Crystal record: W3Mo2Si10 (C2/m)

The starting structure is that of WSi2 (I4/mmm), with 2/5 of the W replaced by Mo in one ordered arrangement.

How was it computed?
The geometry is from PBEsol (VASP, 450 eV cutoff) under symmetry constraints. Values from the machine-learned potential PET-OMAD-S follow a separate relaxation.

Computing times, on virtual CPUs of a shared server
Method | k-points | One run
PBEsol (VASP) | 10×10×2 | 3.1 min on 4 CPUs
PET-OMAD-S | n/a | under 1 s on 1 CPU
One run is the wall time to compute the 15-atom cell from scratch, at fixed geometry with those k-points, plus any analysis of its bands, orbitals and charges, which differs between methods.

The density of states is a broadened average over interpolated bands, and can be 20% or more from the value at the Fermi level itself. The k-mesh alone can make changes of about 3% in the density of states, so its trend here is hardly resolved.

Where are the atoms?
The crystal is monoclinic (C2/m). Its primitive cell in fractional coordinates:
a, b, c = 4.517, 4.517, 15.002 Å; α, β, γ = 98.56°, 98.56°, 41.48°
Si 0.3313 0.3313 0.6663
Si 0.067 0.067 0.7323
Si 0.5318 0.5318 0.8665
Si 0.2675 0.2675 0.933
Si 0.7325 0.7325 0.067
Si 0.4682 0.4682 0.1335
Si 0.933 0.933 0.2677
Si 0.6687 0.6687 0.3337
Si 0.1322 0.1322 0.4673
Si 0.8678 0.8678 0.5327
Mo 0.5997 0.5997 0.5998
Mo 0.4003 0.4003 0.4002
W 0.7996 0.7996 0.7997
W 0 0 0
W 0.2004 0.2004 0.2003

What does the calculation predict?
Property | Method and value
Formation energy (eV/atom) | PBEsol gives −0.511, PET-OMAD-S gives −0.506
Volume per atom (Å³) | PBEsol gives 13.34, PET-OMAD-S gives 13.33
Bulk modulus (GPa) | PET-OMAD-S gives 209
Density of states within 0.4 eV of E_F (states/eV per atom) | PBEsol gives 0.12

It has no band gap in PBEsol, and the states at the Fermi level are mainly W d and Mo d.

What is known of its stability?
At 0 K, PET-OMAD-S finds no imaginary vibration in a supercell of 60 atoms.